Relaxed structures: Ge2Bi2Te5

A uniaxial stress strained Ge2Bi2Te5 along [1-100]. Positive strain is tensile. Indices refer to the conventional cell of the ordered crystal (R3m). The atoms and the rest of the lattice relaxed, so that the only stress is the imposed one.

Ge2Bi2Te5 (R3m), -0.5% uniaxial strain along [1-100], relaxed in rev-vdW-DF2 (VASP):
{"group": "Cm", "cell": {"a": 7.39, "b": 4.293, "c": 18.179, "beta": 97.87}, "sites": [["Bi", "2a", 0.1018, 0, 0.3052], ["Bi", "2a", 0.1911, 0.5, 0.0707], ["Ge", "2a", 0.0079, 0.5, 0.5247], ["Ge", "2a", 0.4069, 0.5, 0.7235], ["Te", "2a", 0.0997, 0.5, 0.8018], ["Te", "2a", 0.2009, 0, 0.6039], ["Te", "2a", 0.3025, 0.5, 0.4077], ["Te", "2a", 0.3977, 0, 0.1913], ["Te", "2a", 0.4915, 0.5, 0.9712]]}

Ge2Bi2Te5 (R3m), -1% uniaxial strain along [1-100], relaxed in rev-vdW-DF2 (VASP):
{"group": "Cm", "cell": {"a": 7.352, "b": 4.299, "c": 18.216, "beta": 97.97}, "sites": [["Bi", "2a", 0.1016, 0, 0.3052], ["Bi", "2a", 0.1922, 0.5, 0.0707], ["Ge", "2a", 0.0074, 0.5, 0.5248], ["Ge", "2a", 0.4062, 0.5, 0.7236], ["Te", "2a", 0.0992, 0.5, 0.8019], ["Te", "2a", 0.2005, 0, 0.6039], ["Te", "2a", 0.3023, 0.5, 0.4078], ["Te", "2a", 0.3979, 0, 0.1911], ["Te", "2a", 0.4927, 0.5, 0.9712]]}

Ge2Bi2Te5 (R3m), -1.5% uniaxial strain along [1-100], relaxed in rev-vdW-DF2 (VASP):
{"group": "Cm", "cell": {"a": 7.315, "b": 4.306, "c": 18.247, "beta": 98.05}, "sites": [["Bi", "2a", 0.1017, 0, 0.3051], ["Bi", "2a", 0.1931, 0.5, 0.0707], ["Ge", "2a", 0.0069, 0.5, 0.5247], ["Ge", "2a", 0.4054, 0.5, 0.7236], ["Te", "2a", 0.0984, 0.5, 0.8019], ["Te", "2a", 0.2, 0, 0.6039], ["Te", "2a", 0.3022, 0.5, 0.4078], ["Te", "2a", 0.3985, 0, 0.1911], ["Te", "2a", 0.4938, 0.5, 0.9711]]}

Ge2Bi2Te5 (R3m), -1.5% uniaxial strain along [1-100], other dimensions held, relaxed in rev-vdW-DF2 (VASP):
{"group": "Cm", "cell": {"a": 7.315, "b": 4.288, "c": 18.151, "beta": 97.72}, "sites": [["Bi", "2a", 0.3053, 0, 0.9301], ["Bi", "2a", 0.3976, 0.5, 0.6947], ["Ge", "2a", 0.0962, 0, 0.2764], ["Ge", "2a", 0.4938, 0, 0.4751], ["Te", "2a", 0.0034, 0, 0.0301], ["Te", "2a", 0.1001, 0.5, 0.8092], ["Te", "2a", 0.1979, 0, 0.5914], ["Te", "2a", 0.3014, 0.5, 0.3954], ["Te", "2a", 0.4043, 0, 0.1976]]}
